Relaxed structures: Si

In pure Si, one Si atom in 32 was replaced by B, Al or P. All runs used one cell of 32 atoms, in which the atoms and the lattice relaxed.

B substituting for Si in Si (Fd-3m), 1 in 32, relaxed in PBEsol (GPAW):
{"group": "I-43m", "cell": {"a": 10.772}, "sites": [["B", "2a", 0, 0, 0], ["Si", "6b", 0, 0, 0.5], ["Si", "8c", 0.1102, 0.1102, 0.1102], ["Si", "24g", 0.0019, 0.2455, 0.2455], ["Si", "24g", 0.1255, 0.373, 0.373]]}

Al substituting for Si in Si (Fd-3m), 1 in 32, relaxed in PBEsol (GPAW):
{"group": "I-43m", "cell": {"a": 10.909}, "sites": [["Al", "2a", 0, 0, 0], ["Si", "6b", 0, 0, 0.5], ["Si", "8c", 0.1284, 0.1284, 0.1284], ["Si", "24g", 0.001, 0.2511, 0.2511], ["Si", "24g", 0.1241, 0.1241, 0.6254]]}

P substituting for Si in Si (Fd-3m), 1 in 32, relaxed in PBEsol (GPAW):
{"group": "I-43m", "cell": {"a": 10.849}, "sites": [["P", "2a", 0, 0, 0], ["Si", "6b", 0, 0, 0.5], ["Si", "8c", 0.1242, 0.1242, 0.1242], ["Si", "24g", 0.0017, 0.2493, 0.7507], ["Si", "24g", 0.1245, 0.3743, 0.3743]]}
